Relaxed structures: SnSb2S2Te2

One point defect at a time was put into SnSb2S2Te2: Sn vacancy; Sb-on-Te antisite (3-fold site). The perfect cell has 28 atoms. Its lattice was held, and the atoms relaxed.

A neutral Sn vacancy in SnSb2S2Te2 (R3m), 28-atom cell, relaxed in rev-vdW-DF2 (VASP):
{"group": "R3m", "cell": {"a": 8.322, "c": 39.233}, "sites": [["S", "3a", 0, 0, 0.2137], ["S", "3a", 0, 0, 0.6304], ["S", "9b", 0.1684, 0.3368, 0.5449], ["S", "9b", 0.1756, 0.3512, 0.9643], ["Sb", "3a", 0, 0, 0.0665], ["Sb", "3a", 0, 0, 0.5066], ["Sb", "9b", 0.0067, 0.5033, 0.0682], ["Sb", "9b", 0.0085, 0.5042, 0.5101], ["Sn", "9b", 0.0135, 0.5067, 0.9321], ["Te", "3a", 0, 0, 0.3548], ["Te", "3a", 0, 0, 0.7931], ["Te", "9b", 0.0007, 0.5003, 0.3564], ["Te", "9b", 0.0018, 0.5009, 0.7923]]}

A neutral Sb-on-Te antisite (3-fold site) in SnSb2S2Te2 (R3m), 28-atom cell, relaxed in rev-vdW-DF2 (VASP):
{"group": "R3m", "cell": {"a": 8.322, "c": 39.233}, "sites": [["S", "3a", 0, 0, 0.1308], ["S", "3a", 0, 0, 0.7132], ["S", "9b", 0.001, 0.5005, 0.131], ["S", "9b", 0.0067, 0.5033, 0.7137], ["Sb", "3a", 0, 0, 0.0117], ["Sb", "3a", 0, 0, 0.5703], ["Sb", "3a", 0, 0, 0.853], ["Sb", "9b", 0.0089, 0.5044, 0.5656], ["Sb", "9b", 0.167, 0.3339, 0.3413], ["Sn", "3a", 0, 0, 0.4304], ["Sn", "9b", 0.1668, 0.3336, 0.7628], ["Te", "3a", 0, 0, 0.2946], ["Te", "9b", 0.1674, 0.3348, 0.6271], ["Te", "9b", 0.1679, 0.3357, 0.1905]]}
